Relaxed structures: LiNbO3

The amount of Cd in LiNbO3 was varied, by putting it in place of one Li atom in cells of 40 and 20 atoms. In each cell the atoms and the lattice relaxed.

Cd substituting for Li in LiNbO3 (R3c), 12.5% Cd, relaxed in PBE (VASP):
{"group": "R3", "cell": {"a": 10.52, "c": 13.991}, "sites": [["Cd", "3a", 0, 0, 0.7266], ["Li", "3a", 0, 0, 0.2049], ["Li", "9b", 0.1643, 0.3341, 0.5431], ["Li", "9b", 0.1646, 0.3333, 0.0428], ["Nb", "3a", 0, 0, 0.4957], ["Nb", "3a", 0, 0, 0.9862], ["Nb", "9b", 0.0084, 0.5024, 0.9928], ["Nb", "9b", 0.17, 0.8261, 0.8249], ["O", "9b", 0.0006, 0.6914, 0.7544], ["O", "9b", 0.0252, 0.8566, 0.919], ["O", "9b", 0.0279, 0.1683, 0.4226], ["O", "9b", 0.03, 0.3583, 0.9245], ["O", "9b", 0.1336, 0.4597, 0.4267], ["O", "9b", 0.1478, 0.6718, 0.922], ["O", "9b", 0.16, 0.0189, 0.0882], ["O", "9b", 0.1673, 0.1398, 0.5896]]}

Cd substituting for Li in LiNbO3 (R3c), 25% Cd, relaxed in PBE (VASP):
20
Lattice="0 -5.317 0 -4.6047 2.6585 0.0003 1.5344 -2.6585 -9.3193" pbc="T T T"
Nb -0.769 -1.329 -9.283
O 0.772 -6.069 -8.194
O -2.04 -5.6 -8.194
O -1.039 -2.953 -8.194
Li 0.766 -3.988 -7.499
Nb -2.304 -3.988 -7.043
O -0.728 -4.472 -5.889
O -2.672 -2.382 -5.889
O -3.51 0.207 -5.889
Cd -0.769 -1.329 -5.528
Nb -3.838 -1.329 -4.505
O 0.507 -5.636 -3.513
O -0.531 -2.939 -3.513
O -2.282 -0.73 -3.513
Li -2.303 -3.988 -3.007
Nb -0.768 -1.329 -2.187
O -2.08 -2.37 -1.205
O -1.014 0.327 -1.205
O -3.816 0.714 -1.205
Li -3.838 -1.329 -0.767
